Relaxed structures: Si3CGe2

One point defect at a time was put into Si3CGe2: C vacancy (4-fold site); Cu interstitial. The perfect cell has 36 atoms. Its lattice was held, and the atoms relaxed.

Si3CGe2 (P3m1), relaxed in PBE (GPAW):
{"group": "P3m1", "cell": {"a": 3.672, "c": 18.507}, "sites": [["C", "1a", 0, 0, 0.6862], ["C", "1b", "1/3", "2/3", 0.3175], ["Ge", "1a", 0, 0, 0.0246], ["Ge", "1b", "1/3", "2/3", 0.207], ["Ge", "1b", "1/3", "2/3", 0.5264], ["Ge", "1b", "1/3", "2/3", 0.8437], ["Si", "1a", 0, 0, 0.1543], ["Si", "1a", 0, 0, 0.3462], ["Si", "1a", 0, 0, 0.4739], ["Si", "1a", 0, 0, 0.7903], ["Si", "1b", "1/3", "2/3", 0.6568], ["Si", "1b", "1/3", "2/3", 0.9733]]}

A neutral Cu interstitial in Si3CGe2 (P3m1), 36-atom cell, relaxed in PBE (GPAW) (doubtful: a reported test of magnetic order or of stability may not show what is said of it):
37
Lattice="0 6.3596 0 -5.5076 -3.1798 0 0 0 18.5075" pbc="T T T"
Si -5.485 1.042 0.403
Si -1.804 1.033 0.409
Si -3.636 4.225 0.948
Ge -1.844 0.926 2.785
Ge -0.072 4.114 2.782
Si -3.709 0.102 3.945
Ge -3.72 4.05 4.006
Si -1.627 2.893 4.062
Si -0.349 6.042 4.108
C -3.631 0.614 5.83
C -0.954 2.589 5.795
C -1.023 5.624 5.883
Cu -5.081 -2.271 6.17
Si -2.945 -1.2 6.175
Si -5.485 0.88 6.446
Si -1.965 1.237 6.531
Ge -3.545 -1.967 8.571
Ge -5.431 1.089 8.836
Ge -1.825 1.148 8.911
Si -5.376 -3.077 9.664
Si -3.629 0.011 9.843
Si -1.825 3.309 9.788
Si -5.409 -3.109 12.092
Si -1.805 3.25 12.144
Si -3.625 0.037 12.172
C -3.621 -2.072 12.676
C -5.449 1.112 12.671
C -1.782 1.117 12.663
Ge -3.636 -2.095 14.698
Ge -5.469 1.096 14.723
Ge -1.786 1.087 14.716
Si -5.449 -3.146 15.721
Si -3.627 0.014 15.704
Si -1.805 3.209 15.708
Ge -3.639 -0.172 18.104
Ge -5.329 3.244 18.116
Ge -1.94 3.235 18.104
